Relaxed structures from a DFT study of SiGe (F-43m) with Ga on 1.56% of the Ge sites (3.7×10²⁰ cm⁻³); ordered alloy, periodic array of neutral dopants, at the undoped r2SCAN lattice

They can include metastable forms, forms that only their symmetry keeps from distorting, and reference structures, such as a clean host or a free molecule. Many lattices were held, and may come from another functional.

A doped cell (1 Ga, 63 Ge and 64 Si atoms), relaxed in r2SCAN on the undoped crystal's lattice:
128
Lattice="0 11.0936 11.0936 11.0936 0 11.0936 11.0936 11.0936 0" pbc="T T T"
Ga 0 0 0
Ge 2.77 2.77 0.016
Ge 5.547 5.547 0.003
Ge 8.323 8.323 0.016
Si 1.375 1.375 1.375
Si 4.162 4.162 1.382
Si 6.932 6.932 1.382
Si 9.719 9.719 1.375
Ge 2.77 0.016 2.77
Ge 0.016 2.77 2.77
Ge 5.545 2.773 2.773
Ge 2.773 5.545 2.773
Ge 8.32 5.548 2.773
Ge 5.548 8.32 2.773
Ge 11.078 8.323 2.77
Ge 8.323 11.078 2.77
Si 4.162 1.382 4.162
Si 1.382 4.162 4.162
Si 6.934 4.159 4.159
Si 4.159 6.934 4.159
Si 9.712 6.932 4.162
Si 6.932 9.712 4.162
Si 12.48 9.707 4.151
Si 9.707 12.48 4.151
Ge 5.547 0.003 5.547
Ge 2.773 2.773 5.545
Ge 8.32 2.773 5.548
Ge 0.003 5.547 5.547
Ge 5.547 5.547 5.547
Ge 11.09 5.547 5.547
Ge 2.773 8.32 5.548
Ge 8.32 8.32 5.545
Ge 13.864 8.323 5.545
Ge 5.547 11.09 5.547
Ge 11.094 11.094 5.541
Ge 8.323 13.864 5.545
Si 6.932 1.382 6.932
Si 4.159 4.159 6.934
Si 9.712 4.162 6.932
Si 1.382 6.932 6.932
Si 6.934 6.934 6.934
Si 12.48 6.933 6.933
Si 4.162 9.712 6.932
Si 9.708 9.708 6.932
Si 15.255 9.707 6.933
Si 6.933 12.48 6.933
Si 12.479 12.479 6.932
Si 9.707 15.255 6.933
Ge 8.323 0.016 8.323
Ge 5.548 2.773 8.32
Ge 11.078 2.77 8.323
Ge 2.773 5.548 8.32
Ge 8.32 5.545 8.32
Ge 13.864 5.545 8.323
Ge 0.016 8.323 8.323
Ge 5.545 8.32 8.32
Ge 11.093 8.32 8.32
Ge 16.643 8.323 8.323
Ge 2.77 11.078 8.323
Ge 8.32 11.093 8.32
Ge 13.867 11.094 8.32
Ge 5.545 13.864 8.323
Ge 11.094 13.867 8.32
Ge 8.323 16.643 8.323
Si 9.719 1.375 9.719
Si 6.932 4.162 9.712
Si 12.48 4.151 9.707
Si 4.162 6.932 9.712
Si 9.708 6.932 9.708
Si 15.255 6.933 9.707
Si 1.375 9.719 9.719
Si 6.932 9.708 9.708
Si 12.481 9.707 9.707
Si 18.036 9.707 9.707
Si 4.151 12.48 9.707
Si 9.707 12.481 9.707
Si 15.255 12.479 9.708
Si 6.933 15.255 9.707
Si 12.479 15.255 9.708
Si 9.707 18.036 9.707
Ge 8.323 2.77 11.078
Ge 5.547 5.547 11.09
Ge 11.094 5.541 11.094
Ge 2.77 8.323 11.078
Ge 8.32 8.32 11.093
Ge 13.867 8.32 11.094
Ge 5.541 11.094 11.094
Ge 11.094 11.094 11.094
Ge 16.646 11.094 11.094
Ge 8.32 13.867 11.094
Ge 13.867 13.867 11.093
Ge 11.094 16.646 11.094
Si 9.707 4.151 12.48
Si 6.933 6.933 12.48
Si 12.479 6.932 12.479
Si 4.151 9.707 12.48
Si 9.707 9.707 12.481
Si 15.255 9.708 12.479
Si 6.932 12.479 12.479
Si 12.481 12.481 12.481
Si 18.036 12.48 12.48
Si 9.708 15.255 12.479
Si 15.255 15.255 12.48
Si 12.48 18.036 12.48
Ge 8.323 5.545 13.864
Ge 5.545 8.323 13.864
Ge 11.094 8.32 13.867
Ge 8.32 11.094 13.867
Ge 13.867 11.093 13.867
Ge 11.093 13.867 13.867
Ge 16.643 13.864 13.864
Ge 13.864 16.643 13.864
Si 9.707 6.933 15.255
Si 6.933 9.707 15.255
Si 12.479 9.708 15.255
Si 9.708 12.479 15.255
Si 15.255 12.48 15.255
Si 12.48 15.255 15.255
Si 18.028 15.253 15.253
Si 15.253 18.028 15.253
Ge 8.323 8.323 16.643
Ge 11.094 11.094 16.646
Ge 13.864 13.864 16.643
Ge 16.64 16.64 16.64
Si 9.707 9.707 18.036
Si 12.48 12.48 18.036
Si 15.253 15.253 18.028
Si 18.028 18.028 18.028
